Relaxed structures: AuAg

Films of AuAg with (11-20) faces were cut to different thicknesses. Each has the bulk's composition, and bare surfaces. The in-plane lattice was held at the bulk's, and all atoms relaxed.

The (11-20) surface of AuAg (P-6m2), 4.4 Å film, relaxed in PBE (VASP):
6
Lattice="4.8566 0 0 0 5.0455 0 0 0 15.9131" pbc="T T F"
Ag 2.428 2.612 6.528
Au 0 4.116 6.549
Ag 2.428 0.071 7.957
Au 0 1.61 7.957
Ag 2.428 2.612 9.385
Au 0 4.116 9.364

The (11-20) surface of AuAg (P-6m2), 5.8 Å film, relaxed in PBE (VASP):
8
Lattice="4.8566 0 0 0 5.0455 0 0 0 17.3696" pbc="T T F"
Ag 2.428 2.603 6.553
Au 0 4.13 6.702
Au 0 1.621 7.738
Ag 2.428 0.055 7.898
Ag 2.428 2.578 9.471
Au 0 4.144 9.631
Au 0 1.607 10.667
Ag 2.428 0.08 10.816

The (11-20) surface of AuAg (P-6m2), 8.7 Å film, relaxed in PBE (VASP):
12
Lattice="4.8566 0 0 0 5.0455 0 0 0 20.2827" pbc="T T F"
Ag 2.428 2.574 6.52
Au 0 4.105 6.664
Au 0 1.612 7.82
Ag 2.428 0.038 7.867
Ag 2.428 2.535 9.4
Au 0 4.272 9.499
Au 0 1.749 10.783
Ag 2.428 0.012 10.882
Ag 2.428 2.561 12.416
Au 0 4.135 12.462
Au 0 1.583 13.619
Ag 2.428 0.052 13.762
